Relaxed structures: Hg5BeS3Se3

In Hg5BeS3Se3, every Hg atom was replaced by Mg, Cd or Pb. Each began in the structure of Hg5BeS3Se3, and the atoms and the lattice relaxed within its symmetry.

Mg5BeS3Se3 (P3m1), relaxed in PBEsol (VASP):
{"group": "P3m1", "cell": {"a": 4.009, "c": 19.651}, "sites": [["Be", "1b", "1/3", "2/3", 0.6785], ["Mg", "1b", "1/3", "2/3", 0.3324], ["Mg", "1b", "1/3", "2/3", 0.9872], ["Mg", "1c", "2/3", "1/3", 0.1679], ["Mg", "1c", "2/3", "1/3", 0.5132], ["Mg", "1c", "2/3", "1/3", 0.8224], ["S", "1b", "1/3", "2/3", 0.7841], ["S", "1c", "2/3", "1/3", 0.2921], ["S", "1c", "2/3", "1/3", 0.9468], ["Se", "1b", "1/3", "2/3", 0.1177], ["Se", "1b", "1/3", "2/3", 0.463], ["Se", "1c", "2/3", "1/3", 0.6447]]}

Cd5BeS3Se3 (P3m1), relaxed in r2SCAN (VASP):
{"group": "P3m1", "cell": {"a": 4.127, "c": 20.526}, "sites": [["Be", "1b", "1/3", "2/3", 0.6773], ["Cd", "1b", "1/3", "2/3", 0.3357], ["Cd", "1b", "1/3", "2/3", 0.9884], ["Cd", "1c", "2/3", "1/3", 0.1692], ["Cd", "1c", "2/3", "1/3", 0.5168], ["Cd", "1c", "2/3", "1/3", 0.8213], ["S", "1b", "1/3", "2/3", 0.7783], ["S", "1c", "2/3", "1/3", 0.2921], ["S", "1c", "2/3", "1/3", 0.9447], ["Se", "1b", "1/3", "2/3", 0.1167], ["Se", "1b", "1/3", "2/3", 0.4641], ["Se", "1c", "2/3", "1/3", 0.6454]]}

Cd5BeS3Se3 (P3m1), relaxed in PBEsol (VASP):
{"group": "P3m1", "cell": {"a": 4.093, "c": 20.362}, "sites": [["Be", "1b", "1/3", "2/3", 0.6765], ["Cd", "1b", "1/3", "2/3", 0.3356], ["Cd", "1b", "1/3", "2/3", 0.9883], ["Cd", "1c", "2/3", "1/3", 0.1694], ["Cd", "1c", "2/3", "1/3", 0.517], ["Cd", "1c", "2/3", "1/3", 0.8214], ["S", "1b", "1/3", "2/3", 0.7784], ["S", "1c", "2/3", "1/3", 0.2922], ["S", "1c", "2/3", "1/3", 0.9448], ["Se", "1b", "1/3", "2/3", 0.1167], ["Se", "1b", "1/3", "2/3", 0.4641], ["Se", "1c", "2/3", "1/3", 0.6457]]}

Pb5BeS3Se3 (P3m1), unstable to distortion according to a learned potential, relaxed in PBEsol (VASP):
{"group": "P3m1", "cell": {"a": 3.944, "c": 27.191}, "sites": [["Be", "1b", "1/3", "2/3", 0.6781], ["Pb", "1b", "1/3", "2/3", 0.3467], ["Pb", "1b", "1/3", "2/3", 0.9864], ["Pb", "1c", "2/3", "1/3", 0.1708], ["Pb", "1c", "2/3", "1/3", 0.5308], ["Pb", "1c", "2/3", "1/3", 0.8122], ["S", "1b", "1/3", "2/3", 0.7583], ["S", "1c", "2/3", "1/3", 0.2933], ["S", "1c", "2/3", "1/3", 0.9329], ["Se", "1b", "1/3", "2/3", 0.111], ["Se", "1b", "1/3", "2/3", 0.4708], ["Se", "1c", "2/3", "1/3", 0.6586]]}

Pb5BeS3Se3 (P3m1), held on the lattice of Hg5BeS3Se3, relaxed in r2SCAN (VASP):
{"group": "P3m1", "cell": {"a": 4.141, "c": 20.825}, "sites": [["Be", "1b", "1/3", "2/3", 0.6731], ["Pb", "1b", "1/3", "2/3", 0.3429], ["Pb", "1b", "1/3", "2/3", 0.9818], ["Pb", "1c", "2/3", "1/3", 0.1706], ["Pb", "1c", "2/3", "1/3", 0.532], ["Pb", "1c", "2/3", "1/3", 0.8103], ["S", "1b", "1/3", "2/3", 0.7662], ["S", "1c", "2/3", "1/3", 0.2956], ["S", "1c", "2/3", "1/3", 0.9347], ["Se", "1b", "1/3", "2/3", 0.1094], ["Se", "1b", "1/3", "2/3", 0.4703], ["Se", "1c", "2/3", "1/3", 0.6631]]}

Pb5BeS3Se3 (P3m1), held on the lattice of Hg5BeS3Se3, relaxed in PBEsol (VASP):
{"group": "P3m1", "cell": {"a": 4.116, "c": 20.606}, "sites": [["Be", "1b", "1/3", "2/3", 0.6708], ["Pb", "1b", "1/3", "2/3", 0.3432], ["Pb", "1b", "1/3", "2/3", 0.9815], ["Pb", "1c", "2/3", "1/3", 0.1709], ["Pb", "1c", "2/3", "1/3", 0.533], ["Pb", "1c", "2/3", "1/3", 0.81], ["S", "1b", "1/3", "2/3", 0.7654], ["S", "1c", "2/3", "1/3", 0.296], ["S", "1c", "2/3", "1/3", 0.9347], ["Se", "1b", "1/3", "2/3", 0.1094], ["Se", "1b", "1/3", "2/3", 0.4708], ["Se", "1c", "2/3", "1/3", 0.6643]]}
